Relaxed structures: CrRu5Al4

Films of CrRu5Al4 with (110) faces were cut to different thicknesses. Each has the bulk's composition, and bare surfaces. The in-plane lattice was held at the bulk's, and all atoms relaxed.

CrRu5Al4 (P4/mmm), spin-polarized, relaxed in PBEsol:
{"group": "P4/mmm", "cell": {"a": 2.957, "c": 14.913}, "sites": [["Al", "2g", 0, 0, 0.2017], ["Al", "2g", 0, 0, 0.3996], ["Cr", "1a", 0, 0, 0], ["Ru", "1d", 0.5, 0.5, 0.5], ["Ru", "2h", 0.5, 0.5, 0.0968], ["Ru", "2h", 0.5, 0.5, 0.2984]]}

The (110) surface of CrRu5Al4 (P4/mmm), 4.2 Å film, spin-polarized, relaxed in r2SCAN (doubtful):
20
Lattice="14.9854 0 0 0 4.1976 0 0 0 15.0912" pbc="T T F"
Cr 0 2.099 6.447
Al 2.883 2.099 6.35
Al 12.103 2.099 6.35
Ru 7.493 0 6.472
Al 6.104 2.099 6.452
Al 8.881 2.099 6.452
Ru 1.443 0 6.585
Ru 13.543 0 6.585
Ru 4.469 0 6.714
Ru 10.516 0 6.714
Ru 4.469 2.099 8.377
Ru 10.516 2.099 8.377
Ru 1.443 2.099 8.507
Ru 13.543 2.099 8.507
Cr 0 0 8.644
Al 6.104 0 8.64
Al 8.881 0 8.64
Ru 7.493 2.099 8.619
Al 2.883 0 8.741
Al 12.103 0 8.741

The (110) surface of CrRu5Al4 (P4/mmm), 4.2 Å film, spin-polarized, relaxed in PBEsol:
20
Lattice="14.9136 0 0 0 4.1823 0 0 0 15.0912" pbc="T T F"
Al 2.864 2.091 6.295
Al 12.05 2.091 6.295
Al 6.015 2.091 6.429
Al 8.899 2.091 6.429
Ru 7.457 0 6.507
Ru 1.384 0 6.608
Ru 13.53 0 6.608
Cr 0 2.091 6.56
Ru 4.39 0 6.715
Ru 10.524 0 6.715
Ru 4.39 2.091 8.376
Ru 10.524 2.091 8.376
Cr 0 0 8.532
Ru 1.384 2.091 8.484
Ru 13.53 2.091 8.484
Ru 7.457 2.091 8.584
Al 6.015 0 8.662
Al 8.899 0 8.662
Al 2.864 0 8.796
Al 12.05 0 8.796

The (110) surface of CrRu5Al4 (P4/mmm), 6.3 Å film, spin-polarized, relaxed in r2SCAN (doubtful):
30
Lattice="14.9854 0 0 0 4.1976 0 0 0 17.1823" pbc="T T F"
Ru 4.494 0 6.485
Ru 7.493 0 6.509
Ru 10.491 0 6.485
Cr 0 2.099 6.524
Al 3.017 2.099 6.466
Al 5.989 2.099 6.528
Al 8.996 2.099 6.528
Al 11.968 2.099 6.466
Ru 1.51 0 6.604
Ru 13.476 0 6.604
Cr 0 0 8.591
Al 3.075 0 8.591
Al 5.988 0 8.591
Al 8.997 0 8.591
Al 11.911 0 8.591
Ru 1.472 2.099 8.591
Ru 4.462 2.099 8.591
Ru 7.493 2.099 8.591
Ru 10.523 2.099 8.591
Ru 13.514 2.099 8.591
Ru 1.51 0 10.578
Ru 13.476 0 10.578
Ru 4.494 0 10.697
Ru 7.493 0 10.673
Ru 10.491 0 10.697
Cr 0 2.099 10.658
Al 3.017 2.099 10.716
Al 5.989 2.099 10.654
Al 8.996 2.099 10.654
Al 11.968 2.099 10.716

The (110) surface of CrRu5Al4 (P4/mmm), 6.3 Å film, spin-polarized, relaxed in PBEsol:
30
Lattice="14.9136 0 0 0 4.1823 0 0 0 17.1823" pbc="T T F"
Al 3 2.091 6.379
Al 11.914 2.091 6.379
Ru 4.467 0 6.491
Ru 7.457 0 6.528
Ru 10.447 0 6.491
Al 5.958 2.091 6.513
Al 8.956 2.091 6.513
Ru 1.433 0 6.636
Ru 13.481 0 6.636
Cr 0 2.091 6.836
Cr 0 0 8.591
Al 3.083 0 8.591
Al 5.956 0 8.591
Al 8.958 0 8.591
Al 11.83 0 8.591
Ru 1.568 2.091 8.591
Ru 4.437 2.091 8.591
Ru 7.457 2.091 8.591
Ru 10.476 2.091 8.591
Ru 13.345 2.091 8.591
Cr 0 2.091 10.346
Ru 1.433 0 10.547
Ru 13.481 0 10.547
Ru 4.467 0 10.691
Ru 7.457 0 10.654
Ru 10.447 0 10.691
Al 5.958 2.091 10.669
Al 8.956 2.091 10.669
Al 3 2.091 10.803
Al 11.914 2.091 10.803

The (110) surface of CrRu5Al4 (P4/mmm), 8.4 Å film, spin-polarized, relaxed in r2SCAN:
40
Lattice="14.9854 0 0 0 4.1976 0 0 0 19.2735" pbc="T T F"
Ru 4.508 0 6.456
Ru 7.493 0 6.491
Ru 10.478 0 6.456
Cr 0 2.099 6.548
Al 3.013 2.099 6.462
Al 5.99 2.099 6.515
Al 8.995 2.099 6.515
Al 11.972 2.099 6.462
Ru 1.49 0 6.609
Ru 13.495 0 6.609
Cr 0 0 8.618
Al 3.074 0 8.573
Al 5.984 0 8.582
Al 9.001 0 8.582
Al 11.912 0 8.573
Ru 1.486 2.099 8.602
Ru 4.479 2.099 8.59
Ru 7.493 2.099 8.6
Ru 10.507 2.099 8.59
Ru 13.499 2.099 8.602
Ru 1.486 0 10.672
Ru 4.479 0 10.684
Ru 7.493 0 10.673
Ru 10.507 0 10.684
Ru 13.499 0 10.672
Cr 0 2.099 10.656
Al 3.074 2.099 10.7
Al 5.984 2.099 10.692
Al 9.001 2.099 10.692
Al 11.912 2.099 10.7
Cr 0 0 12.726
Ru 1.49 2.099 12.664
Ru 13.495 2.099 12.664
Al 3.013 0 12.811
Al 5.99 0 12.759
Al 8.995 0 12.759
Al 11.972 0 12.811
Ru 4.508 2.099 12.818
Ru 7.493 2.099 12.783
Ru 10.478 2.099 12.818

The (110) surface of CrRu5Al4 (P4/mmm), 8.4 Å film, spin-polarized, relaxed in PBEsol:
40
Lattice="14.9136 0 0 0 4.1823 0 0 0 19.2735" pbc="T T F"
Al 2.955 2.091 6.413
Al 11.959 2.091 6.413
Ru 4.458 0 6.484
Ru 7.457 0 6.517
Ru 10.455 0 6.484
Al 5.953 2.091 6.49
Al 8.961 2.091 6.49
Ru 1.43 0 6.654
Ru 13.484 0 6.654
Cr 0 2.091 6.678
Cr 0 0 8.63
Al 3.061 0 8.574
Al 5.953 0 8.589
Al 8.96 0 8.589
Al 11.853 0 8.574
Ru 1.473 2.091 8.624
Ru 4.44 2.091 8.581
Ru 7.457 2.091 8.6
Ru 10.473 2.091 8.581
Ru 13.441 2.091 8.624
Ru 1.473 0 10.649
Ru 13.441 0 10.649
Cr 0 2.091 10.644
Ru 4.44 0 10.692
Ru 7.457 0 10.674
Ru 10.473 0 10.692
Al 3.061 2.091 10.699
Al 5.953 2.091 10.685
Al 8.96 2.091 10.685
Al 11.853 2.091 10.699
Cr 0 0 12.595
Ru 1.43 2.091 12.62
Ru 13.484 2.091 12.62
Al 5.953 0 12.784
Al 8.961 0 12.784
Ru 4.458 2.091 12.79
Ru 7.457 2.091 12.756
Ru 10.455 2.091 12.79
Al 2.955 0 12.86
Al 11.959 0 12.86
